Relaxed structures: Ge2WCrTe6

Sheets with different numbers of (0001) layers were taken from layered Ge2WCrTe6, stacked as in the bulk. Each sheet stands free in vacuum, and its atoms and in-plane lattice relaxed.

A sheet of Ge2WCrTe6 (R3), 1 layer, spin-polarized, relaxed in PBE+D3(BJ) (GPAW):
10
Lattice="6.8562 0 0 -3.4281 5.9376 0 0 0 16.3758" pbc="T T F"
Te 4.293 0.024 6.458
Te 1.303 2.208 6.458
Te 4.689 3.705 6.458
Ge 0 0 6.984
Cr 3.428 1.979 8.193
W 0 3.958 8.193
Ge 0 0 9.404
Te 2.564 0.024 9.929
Te 5.553 2.208 9.929
Te 2.167 3.705 9.929

A sheet of Ge2WCrTe6 (R3), 2 layers, spin-polarized, relaxed in PBE+D3(BJ) (GPAW):
20
Lattice="6.8645 0 0 -3.4323 5.9448 0 0 0 22.7248" pbc="T T F"
Te 4.293 0.016 6.412
Te 1.299 2.219 6.412
Te 4.705 3.71 6.412
Ge 0 0 6.928
Cr 3.432 1.982 8.136
W 0 3.963 8.181
Ge 0 0 9.35
Te 2.565 0.023 9.85
Te 5.562 2.21 9.85
Te 2.169 3.712 9.85
Te 4.739 0.215 12.879
Te 1.249 1.734 12.879
Te 4.309 3.997 12.879
Ge 0 3.963 13.415
W 3.432 1.982 14.526
Cr 0 0 14.609
Ge 0 3.963 15.837
Te 2.139 0.253 16.318
Te 5.576 1.726 16.318
Te 2.582 3.966 16.318
